Relaxed structures: CoPd2Ni9

One point defect at a time was put into CoPd2Ni9: Ni vacancy (site 2 of 4); Pd-on-Ni antisite (site 2 of 4); Pd vacancy. The perfect cell has 48 atoms. Its lattice was held, and the atoms relaxed.

A neutral Ni vacancy (site 2 of 4) in CoPd2Ni9 (P4/mmm), 48-atom cell, spin-polarized, relaxed in r2SCAN:
{"group": "Immm", "cell": {"a": 7.183, "b": 7.183, "c": 21.155}, "sites": [["Co", "8m", 0.2491, 0.5, 0.2503], ["Ni", "2b", 0, 0.5, 0.5], ["Ni", "2c", 0, 0, 0.5], ["Ni", "2d", 0, 0.5, 0], ["Ni", "4i", 0, 0, 0.1714], ["Ni", "4i", 0, 0, 0.3278], ["Ni", "4j", 0, 0.5, 0.1723], ["Ni", "4j", 0, 0.5, 0.3296], ["Ni", "8l", 0, 0.2503, 0.25], ["Ni", "8l", 0, 0.2527, 0.0858], ["Ni", "8l", 0, 0.2533, 0.4146], ["Ni", "8n", 0.25, 0.2522, 0], ["Ni", "16o", 0.2498, 0.2513, 0.3283], ["Pd", "8m", 0.2417, 0, 0.0824], ["Pd", "8m", 0.2487, 0, 0.4145]]}

A neutral Ni vacancy (site 2 of 4) in CoPd2Ni9 (P4/mmm), 48-atom cell, spin-polarized, relaxed in PBEsol:
{"group": "Immm", "cell": {"a": 7.102, "b": 7.102, "c": 21.249}, "sites": [["Co", "8m", 0.2487, 0.5, 0.2502], ["Ni", "2b", 0, 0.5, 0.5], ["Ni", "2c", 0, 0, 0.5], ["Ni", "2d", 0, 0.5, 0], ["Ni", "4i", 0, 0, 0.171], ["Ni", "4i", 0, 0, 0.3282], ["Ni", "4j", 0, 0.5, 0.1717], ["Ni", "4j", 0, 0.5, 0.3302], ["Ni", "8l", 0, 0.2503, 0.25], ["Ni", "8l", 0, 0.2548, 0.0862], ["Ni", "8l", 0, 0.2552, 0.4145], ["Ni", "8n", 0.2491, 0.2526, 0], ["Ni", "16o", 0.2498, 0.2519, 0.3289], ["Pd", "8m", 0.2394, 0, 0.0817], ["Pd", "8m", 0.2472, 0, 0.4146]]}

A neutral Pd-on-Ni antisite (site 2 of 4) in CoPd2Ni9 (P4/mmm), 48-atom cell, spin-polarized, relaxed in r2SCAN:
{"group": "Immm", "cell": {"a": 7.183, "b": 7.183, "c": 21.155}, "sites": [["Co", "8m", 0.2495, 0, 0.2498], ["Ni", "2b", 0, 0.5, 0.5], ["Ni", "2c", 0, 0, 0.5], ["Ni", "2d", 0, 0.5, 0], ["Ni", "4i", 0, 0, 0.1723], ["Ni", "4i", 0, 0, 0.3278], ["Ni", "4j", 0, 0.5, 0.1725], ["Ni", "4j", 0, 0.5, 0.3266], ["Ni", "8l", 0, 0.2475, 0.4135], ["Ni", "8l", 0, 0.2493, 0.2498], ["Ni", "8l", 0, 0.2511, 0.088], ["Ni", "8n", 0.2436, 0.2483, 0.5], ["Ni", "16o", 0.2495, 0.2486, 0.3274], ["Pd", "2a", 0, 0, 0], ["Pd", "8m", 0.2438, 0.5, 0.4126], ["Pd", "8m", 0.2492, 0.5, 0.0853]]}

A neutral Pd-on-Ni antisite (site 2 of 4) in CoPd2Ni9 (P4/mmm), 48-atom cell, spin-polarized, relaxed in PBEsol:
{"group": "Immm", "cell": {"a": 7.102, "b": 7.102, "c": 21.249}, "sites": [["Co", "8m", 0.2493, 0.5, 0.2501], ["Ni", "2a", 0, 0, 0], ["Ni", "2c", 0, 0, 0.5], ["Ni", "2d", 0, 0.5, 0], ["Ni", "4i", 0, 0, 0.1731], ["Ni", "4i", 0, 0, 0.3279], ["Ni", "4j", 0, 0.5, 0.1717], ["Ni", "4j", 0, 0.5, 0.3284], ["Ni", "8l", 0, 0.2495, 0.4121], ["Ni", "8l", 0, 0.2508, 0.2502], ["Ni", "8l", 0, 0.2528, 0.0866], ["Ni", "8n", 0.2437, 0.2521, 0], ["Ni", "16o", 0.2495, 0.2512, 0.1721], ["Pd", "2b", 0, 0.5, 0.5], ["Pd", "8m", 0.2436, 0, 0.0871], ["Pd", "8m", 0.2489, 0, 0.4148]]}

A neutral Pd vacancy in CoPd2Ni9 (P4/mmm), 48-atom cell, spin-polarized, relaxed in r2SCAN:
{"group": "I4mm", "cell": {"a": 7.183, "c": 21.155}, "sites": [["Co", "2a", 0, 0, 0.0006], ["Co", "2a", 0, 0, 0.4999], ["Co", "4b", 0, 0.5, 0.0014], ["Ni", "8c", 0.2443, 0.2443, 0.1639], ["Ni", "8c", 0.2484, 0.2484, 0.0007], ["Ni", "8c", 0.2497, 0.2497, 0.3354], ["Ni", "8d", 0, 0.2426, 0.247], ["Ni", "8d", 0, 0.2441, 0.0806], ["Ni", "8d", 0, 0.2501, 0.9224], ["Ni", "8d", 0, 0.2506, 0.4221], ["Ni", "8d", 0, 0.2508, 0.7496], ["Ni", "8d", 0, 0.2513, 0.5782], ["Pd", "2a", 0, 0, 0.3338], ["Pd", "2a", 0, 0, 0.6642], ["Pd", "2a", 0, 0, 0.8343], ["Pd", "4b", 0, 0.5, 0.1653], ["Pd", "4b", 0, 0.5, 0.3348]]}

A neutral Pd vacancy in CoPd2Ni9 (P4/mmm), 48-atom cell, spin-polarized, relaxed in PBEsol:
{"group": "I4mm", "cell": {"a": 7.102, "c": 21.249}, "sites": [["Co", "2a", 0, 0, 0.0007], ["Co", "2a", 0, 0, 0.5002], ["Co", "4b", 0, 0.5, 0.0012], ["Ni", "8c", 0.2431, 0.2431, 0.1643], ["Ni", "8c", 0.2492, 0.2492, 0.0007], ["Ni", "8c", 0.2496, 0.2496, 0.3351], ["Ni", "8d", 0, 0.2427, 0.2472], ["Ni", "8d", 0, 0.244, 0.0809], ["Ni", "8d", 0, 0.2505, 0.9217], ["Ni", "8d", 0, 0.2507, 0.4214], ["Ni", "8d", 0, 0.2508, 0.5791], ["Ni", "8d", 0, 0.2514, 0.7495], ["Pd", "2a", 0, 0, 0.3344], ["Pd", "2a", 0, 0, 0.6651], ["Pd", "2a", 0, 0, 0.8345], ["Pd", "4b", 0, 0.5, 0.165], ["Pd", "4b", 0, 0.5, 0.334]]}
